Magnetic moments of La3NdCr4O12 (Pm)

The starting structure is Materials Project mp-1223135.

Method
VASP relaxed the atoms and the lattice in PBE+U, with PBE PAW potentials (O, Cr_pv, La, Nd_3), a 520 eV cutoff, Gaussian smearing of 0.05 eV, U = 3.7 eV on Cr d and 4×3×4 k-points along the computed cell's own vectors. r2SCAN was run once at that geometry, with no U, from the same starting spins. Its potential for Cr has the 3p shell in the core. The spins are collinear and spin–orbit coupling is left out, so no moment has an orbital part. An atom's moment is the part within a sphere round it, so the atoms' moments needn't add up to the cell's. In a test, such moments on V to Ni lay typically 0.2 to 0.4 μB from measured ordered moments. In a test, a search of spin orders like the one below ended with antiparallel spins for three in four known antiferromagnets, and with parallel ones for seven in eight ferromagnets.

Computing times, on virtual CPUs of a shared Intel Xeon server
Method | k-points | Work | Runs | Total CPU time
PBE+U (VASP) | 4×3×4 | 1 cell of 20 atoms, relaxed | 6 | 3.4 h
r2SCAN (VASP) | 4×3×4 | 1 cell of 20 atoms, fixed geometry | 1 | 66 min
A total includes any relaxation, mostly from another method's geometry, and further runs for band edges, spin states, other properties or references, whose cells and meshes can differ.

The 4f electrons of Nd are frozen in the core, as in Nd³⁺, so no computed moment includes theirs. By Hund's rules the free ion has 3.27 μB, from spin and orbit together, and a crystal's field can lower that. The PBE+U formation energy is against the pure elements, each relaxed by the same method but with no U on Cr. It includes the fitted corrections of Wang et al. (2021) that the Materials Project uses: −0.687 eV for each O and −1.999 eV for each Cr. In a test on known compounds, such values lay typically 0.05 eV per atom from measured enthalpies, and over 0.18 in one case of ten. It doesn't show whether the crystal is stable against other compounds.

Results
Property | Method and value
Net spin moment of the 20-atom cell, without the 4f electrons of Nd | PBE+U gives 0.00 μB, r2SCAN gives 0.00 μB
Formation energy | PBE+U gives −3.184 eV/atom
Volume | PBE+U gives 12.20 Å³ per atom

In PBE+U the state given has antiparallel spins that cancel, and a gap at the computed k-points. Its spins started with sizes of 4 μB on Cr. The crystal was first relaxed from a start with parallel spins, and two other patterns of signs were then tried at that geometry. The lower lay 31 meV per atom of Cr below the first state, so it was relaxed in its turn and is the one given. The first had parallel spins, with a net moment of 12.00 μB for this cell. An order that wasn't tried may lie lower. The relaxation kept the symmetry of the atoms and their starting spins. Any distortions of under 0.02 Å were then averaged out.

Structure
The crystal is monoclinic (Pm). Its 20-atom cell in extended XYZ format, in Å:
20
Lattice="5.5409 0 0.0006 0 7.8604 0 -0.0055 0 5.6037" pbc="T T T"
O 4.375 2.295 1.182
O 3.938 5.572 3.989
O 1.184 6.246 4.4
O 1.609 1.607 1.626
O 1.184 1.614 4.4
O 1.609 6.254 1.626
O 4.375 5.566 1.182
O 3.938 2.289 3.989
O 3.203 0 5.473
O 5.055 0 2.703
O 2.331 3.93 0.104
O 0.432 3.93 2.899
Cr 5.536 1.956 2.8
Cr 2.773 5.902 0.004
Cr 5.536 5.905 2.8
Cr 2.773 1.958 0.004
La 0.045 0 0.218
La 2.812 3.93 2.594
La 5.486 3.93 5.387
Nd 2.706 0 3.059

Spin moments in μB, without the 4f electrons of Nd, in the same order of atoms:
PBE+U: 0.00 0.00 0.00 0.00 0.00 0.00 0.00 0.00 0.00 0.00 0.00 0.00 2.88 2.88 −2.88 −2.88 0.00 0.00 0.00 0.00
r2SCAN: 0.00 0.00 0.00 0.00 0.00 0.00 0.00 0.00 0.00 0.00 0.00 0.00 2.79 2.78 −2.79 −2.78 0.00 0.00 0.00 0.00